Relaxed structures: Ba2NiGe

One point defect at a time was put into Ba2NiGe: Ni vacancy; Ge vacancy; Ba vacancy (site 2 of 2). The perfect cell has 28 atoms. Its lattice was held, and the atoms relaxed.

Ba2NiGe (R3m), relaxed in PBEsol:
{"group": "R3m", "cell": {"a": 4.271, "c": 26.076}, "sites": [["Ba", "3a", 0, 0, 0.001], ["Ba", "3a", 0, 0, 0.1611], ["Ge", "3a", 0, 0, 0.7478], ["Ni", "3a", 0, 0, 0.4144]]}

A neutral Ni vacancy in Ba2NiGe (R3m), 28-atom cell, relaxed in r2SCAN:
{"group": "R3", "cell": {"a": 11.464, "c": 26.878}, "sites": [["Ba", "3a", 0, 0, 0.1409], ["Ba", "3a", 0, 0, 0.9817], ["Ba", "9b", 0.046, 0.8126, 0.8047], ["Ba", "9b", 0.0465, 0.8131, 0.6521], ["Ba", "9b", 0.1522, 0.4284, 0.1435], ["Ba", "9b", 0.1526, 0.4284, 0.9805], ["Ge", "3a", 0, 0, 0.3954], ["Ge", "9b", 0.0463, 0.8088, 0.0616], ["Ge", "9b", 0.1232, 0.4056, 0.3952], ["Ni", "9b", 0.049, 0.812, 0.3953], ["Ni", "9b", 0.1434, 0.4325, 0.7283]]}

A neutral Ni vacancy in Ba2NiGe (R3m), 28-atom cell, relaxed in PBEsol:
{"group": "R3", "cell": {"a": 11.301, "c": 26.076}, "sites": [["Ba", "3a", 0, 0, 0.0189], ["Ba", "3a", 0, 0, 0.8582], ["Ba", "9b", 0.0547, 0.2379, 0.5224], ["Ba", "9b", 0.0553, 0.2382, 0.687], ["Ba", "9b", 0.1456, 0.7129, 0.8605], ["Ba", "9b", 0.146, 0.7133, 0.016], ["Ge", "3a", 0, 0, 0.6048], ["Ge", "9b", 0.0506, 0.2571, 0.2716], ["Ge", "9b", 0.1428, 0.7141, 0.605], ["Ni", "9b", 0.0458, 0.2349, 0.9383], ["Ni", "9b", 0.1439, 0.7141, 0.2714]]}

A neutral Ge vacancy in Ba2NiGe (R3m), 28-atom cell, relaxed in r2SCAN:
{"group": "R3", "cell": {"a": 11.464, "c": 26.878}, "sites": [["Ba", "3a", 0, 0, 0.5521], ["Ba", "3a", 0, 0, 0.7159], ["Ba", "9b", 0.0492, 0.8096, 0.2181], ["Ba", "9b", 0.05, 0.8102, 0.3809], ["Ba", "9b", 0.1452, 0.4355, 0.7076], ["Ba", "9b", 0.1457, 0.435, 0.5591], ["Ge", "9b", 0.0482, 0.8166, 0.6336], ["Ge", "9b", 0.144, 0.4352, 0.9661], ["Ni", "3a", 0, 0, 0.2994], ["Ni", "9b", 0.0531, 0.7803, 0.9666], ["Ni", "9b", 0.1442, 0.4283, 0.3002]]}

A neutral Ge vacancy in Ba2NiGe (R3m), 28-atom cell, relaxed in PBEsol:
{"group": "R3", "cell": {"a": 11.301, "c": 26.076}, "sites": [["Ba", "3a", 0, 0, 0.2829], ["Ba", "3a", 0, 0, 0.4493], ["Ba", "9b", 0.0435, 0.2307, 0.9578], ["Ba", "9b", 0.0443, 0.2311, 0.1089], ["Ba", "9b", 0.1423, 0.7153, 0.4493], ["Ba", "9b", 0.1429, 0.716, 0.2849], ["Ge", "9b", 0.0419, 0.2319, 0.7005], ["Ge", "9b", 0.1498, 0.7144, 0.0331], ["Ni", "3a", 0, 0, 0.7006], ["Ni", "9b", 0.0487, 0.2386, 0.3665], ["Ni", "9b", 0.1175, 0.7192, 0.7]]}

A neutral Ba vacancy (site 2 of 2) in Ba2NiGe (R3m), 28-atom cell, relaxed in r2SCAN:
{"group": "R3", "cell": {"a": 11.464, "c": 26.878}, "sites": [["Ba", "3a", 0, 0, 0.0004], ["Ba", "9b", 0.0513, 0.8119, 0.6641], ["Ba", "9b", 0.0544, 0.8086, 0.5073], ["Ba", "9b", 0.1396, 0.4183, 0.8399], ["Ba", "9b", 0.1452, 0.4316, 0.9964], ["Ge", "3a", 0, 0, 0.2486], ["Ge", "9b", 0.0453, 0.8155, 0.9206], ["Ge", "9b", 0.1458, 0.4279, 0.2516], ["Ni", "3a", 0, 0, 0.5855], ["Ni", "9b", 0.0419, 0.8024, 0.2502], ["Ni", "9b", 0.1434, 0.4309, 0.5889]]}

A neutral Ba vacancy (site 2 of 2) in Ba2NiGe (R3m), 28-atom cell, relaxed in PBEsol:
{"group": "R3", "cell": {"a": 11.301, "c": 26.076}, "sites": [["Ba", "3a", 0, 0, 0.9983], ["Ba", "9b", 0.048, 0.2351, 0.6692], ["Ba", "9b", 0.0539, 0.2477, 0.8278], ["Ba", "9b", 0.1422, 0.7203, 0.1603], ["Ba", "9b", 0.1446, 0.7177, 0.0015], ["Ge", "3a", 0, 0, 0.7513], ["Ge", "9b", 0.0514, 0.239, 0.4148], ["Ge", "9b", 0.1502, 0.7115, 0.7466], ["Ni", "3a", 0, 0, 0.4143], ["Ni", "9b", 0.0465, 0.2383, 0.0779], ["Ni", "9b", 0.136, 0.7084, 0.4168]]}
